Monoclinic Pb3Si4Ge7 from first principles

This crystal was built from Sn3Si4Ge7 (Cm; itself made from SiGe by substitution) by replacing Sn by Pb.

Method
Structure relaxed by PBEsol in the program GPAW. Relaxed separately: the machine-learned potential PET-OMat-S.

Computing times, on virtual CPUs of a shared server
Method | k-points | One run
PBEsol (GPAW) | 7×7×3 | 4 min on 8 CPUs
revTPSS (VASP) | 7×7×3 | not given
PET-OMat-S | n/a | under 1 s on 1 CPU
One run is the wall time to compute the 14-atom cell from scratch, at fixed geometry with those k-points, plus any analysis of its bands, orbitals and charges, which differs between methods.

The density of states is a broadened average over interpolated bands, and can be 20% or more from the value at the Fermi level itself.

Structure
The crystal is monoclinic (Cm). Its primitive cell in POSCAR format:
Pb3Si4Ge7
1.0
0 -4.1096 0
-9.0475 2.0548 0.0115
3.8215 0 -9.4688
Si Ge Pb
4 7 3
Direct
0.0118 0.0235 0.0179
0.7157 0.4314 0.1566
0.4255 0.851 0.2726
0.1307 0.2614 0.4119
0.8794 0.7588 0.841
0.6952 0.3904 0.3775
0.579 0.1579 0.989
0.4271 0.8541 0.5077
0.2832 0.5663 0.129
0.1475 0.295 0.6576
0.9929 0.9858 0.2423
0.849 0.698 0.5616
0.571 0.142 0.7165
0.2921 0.5842 0.8687

Properties
Method | Formation energy (eV/atom) | Volume per atom (Å³) | Bulk modulus (GPa) | Density of states within 0.4 eV of E_F (states/eV per atom)
PBEsol | 0.179 | 25.13 | n/a | 0.12
PET-OMat-S | 0.188 | 26.20 | 50 | n/a

It has no band gap in PBEsol.

Stability
At 0 K, PET-OMat-S finds no imaginary vibration in a supercell of 56 atoms. In PBEsol it is unstable against its elements.